Relaxed structures: Ti5SiN8

Biaxial strain was applied to Ti5SiN8 in the (001) plane. Positive strain is tensile. Indices refer to the conventional cell of the ordered crystal (F-43m). The atoms and the rest of the lattice relaxed, so that the only stress is the imposed one.

Ti5SiN8 (F-43m), -2% biaxial strain in the (001) plane, relaxed in r2SCAN (VASP):
{"group": "I-4m2", "cell": {"a": 5.789, "c": 8.503}, "sites": [["N", "8i", 0, 0.2541, 0.1234], ["N", "8i", 0, 0.2621, 0.6364], ["Si", "2c", 0, 0.5, 0.25], ["Ti", "2b", 0, 0, 0.5], ["Ti", "8i", 0, 0.2498, 0.8745]]}

Ti5SiN8 (F-43m), -2% biaxial strain in the (001) plane, relaxed in PBE (VASP):
{"group": "I-4m2", "cell": {"a": 5.811, "c": 8.539}, "sites": [["N", "8i", 0, 0.254, 0.1234], ["N", "8i", 0, 0.2618, 0.6364], ["Si", "2c", 0, 0.5, 0.25], ["Ti", "2b", 0, 0, 0.5], ["Ti", "8i", 0, 0.2499, 0.8745]]}

Ti5SiN8 (F-43m), -1% biaxial strain in the (001) plane, relaxed in r2SCAN (VASP):
{"group": "I-4m2", "cell": {"a": 5.848, "c": 8.429}, "sites": [["N", "8i", 0, 0.2527, 0.1246], ["N", "8i", 0, 0.264, 0.6347], ["Si", "2c", 0, 0.5, 0.25], ["Ti", "2b", 0, 0, 0.5], ["Ti", "8i", 0, 0.2501, 0.8746]]}

Ti5SiN8 (F-43m), -1% biaxial strain in the (001) plane, relaxed in PBE (VASP):
{"group": "I-4m2", "cell": {"a": 5.871, "c": 8.463}, "sites": [["N", "8i", 0, 0.2526, 0.1245], ["N", "8i", 0, 0.2638, 0.6346], ["Si", "2c", 0, 0.5, 0.25], ["Ti", "2b", 0, 0, 0.5], ["Ti", "8i", 0, 0.2501, 0.8747]]}

Ti5SiN8 (F-43m), +1% biaxial strain in the (001) plane, relaxed in r2SCAN (VASP):
{"group": "I-4m2", "cell": {"a": 5.966, "c": 8.277}, "sites": [["N", "8i", 0, 0.2501, 0.1269], ["N", "8i", 0, 0.2677, 0.6312], ["Si", "2c", 0, 0.5, 0.25], ["Ti", "2b", 0, 0, 0.5], ["Ti", "8i", 0, 0.2508, 0.8751]]}

Ti5SiN8 (F-43m), +1% biaxial strain in the (001) plane, relaxed in PBE (VASP):
{"group": "I-4m2", "cell": {"a": 5.989, "c": 8.308}, "sites": [["N", "8i", 0, 0.25, 0.1268], ["N", "8i", 0, 0.2675, 0.6311], ["Si", "2c", 0, 0.5, 0.25], ["Ti", "2b", 0, 0, 0.5], ["Ti", "8i", 0, 0.2508, 0.8751]]}

Ti5SiN8 (F-43m), +2% biaxial strain in the (001) plane, relaxed in r2SCAN (VASP):
{"group": "I-4m2", "cell": {"a": 6.025, "c": 8.2}, "sites": [["N", "8i", 0, 0.2489, 0.8719], ["N", "8i", 0, 0.2694, 0.3705], ["Si", "2d", 0, 0.5, 0.75], ["Ti", "2b", 0, 0, 0.5], ["Ti", "8i", 0, 0.2514, 0.1246]]}

Ti5SiN8 (F-43m), +2% biaxial strain in the (001) plane, relaxed in PBE (VASP):
{"group": "I-4m2", "cell": {"a": 6.049, "c": 8.23}, "sites": [["N", "8i", 0, 0.2489, 0.8719], ["N", "8i", 0, 0.2693, 0.3707], ["Si", "2d", 0, 0.5, 0.75], ["Ti", "2b", 0, 0, 0.5], ["Ti", "8i", 0, 0.2514, 0.1246]]}

Ti5SiN8 (F-43m), +2% biaxial strain in the (001) plane, other dimensions held, relaxed in r2SCAN (VASP):
{"group": "I-4m2", "cell": {"a": 6.025, "c": 8.354}, "sites": [["N", "8i", 0, 0.2501, 0.8735], ["N", "8i", 0, 0.2678, 0.3686], ["Si", "2d", 0, 0.5, 0.75], ["Ti", "2b", 0, 0, 0.5], ["Ti", "8i", 0, 0.2514, 0.1248]]}

Ti5SiN8 (F-43m), +2% biaxial strain in the (001) plane, other dimensions held, relaxed in PBE (VASP):
{"group": "I-4m2", "cell": {"a": 6.049, "c": 8.386}, "sites": [["N", "8i", 0, 0.2501, 0.8736], ["N", "8i", 0, 0.2676, 0.3687], ["Si", "2d", 0, 0.5, 0.75], ["Ti", "2b", 0, 0, 0.5], ["Ti", "8i", 0, 0.2514, 0.1248]]}
